Crystal record: BaFeHfO4 (I4mm)

This crystal was derived from BaCuHfO4 (I4mm; itself made from La2CuO4 by substitution) by replacing Cu by Fe.

Method
PBEsol: plane-wave DFT (VASP), gave the structure
PET-OMat-S: machine-learned potential, relaxed for itself

Computing times, on virtual CPUs of a shared server
Method | k-points | One run
PBEsol (VASP) | 11×11×11 | 2 min on 6 CPUs
PET-OMat-S | n/a | under 1 s on 1 CPU
One run is the wall time to compute the 7-atom cell from scratch, at fixed geometry with those k-points, plus any analysis of its bands, orbitals and charges, which differs between methods.

A machine-learned potential finds that this structure, once disturbed, distorts and gains at least 261 meV per atom. The density of states is a broadened average over interpolated bands, and can be 20% or more from the value at the Fermi level itself. PBEsol often misses the gap of magnetic compounds like this one. Bulk BaFeHfO4 was computed with parallel spins. At its relaxed geometry under PBEsol, one antiparallel start ends about 205 meV per magnetic atom higher, and no other order was tried.

Structure
The crystal is tetragonal, I4mm (No. 107), with a = 3.725 Å, c = 13.250 Å. Its sites are O 4b (0, 1/2, 0.0225), 4b (0, 1/2, 0.2174); Fe 2a (0, 0, 0.0185); Ba 2a (0, 0, 0.3521); Hf 2a (0, 0, 0.6496).

Properties
Property | PBEsol | PET-OMat-S
Formation energy (eV/atom) | −2.479 | n/a
Spin moment per atom (μB) | 0.35 | n/a
Volume per atom (Å³) | 13.13 | 14.19
Density of states at E_F (states/eV per atom) | 0.29 | n/a

It has no band gap in PBEsol, and the states at the Fermi level are mainly Fe d.

Stability
At 0 K, PET-OMat-S finds it unstable, with imaginary vibration at the zone centre (down to 92i cm⁻¹).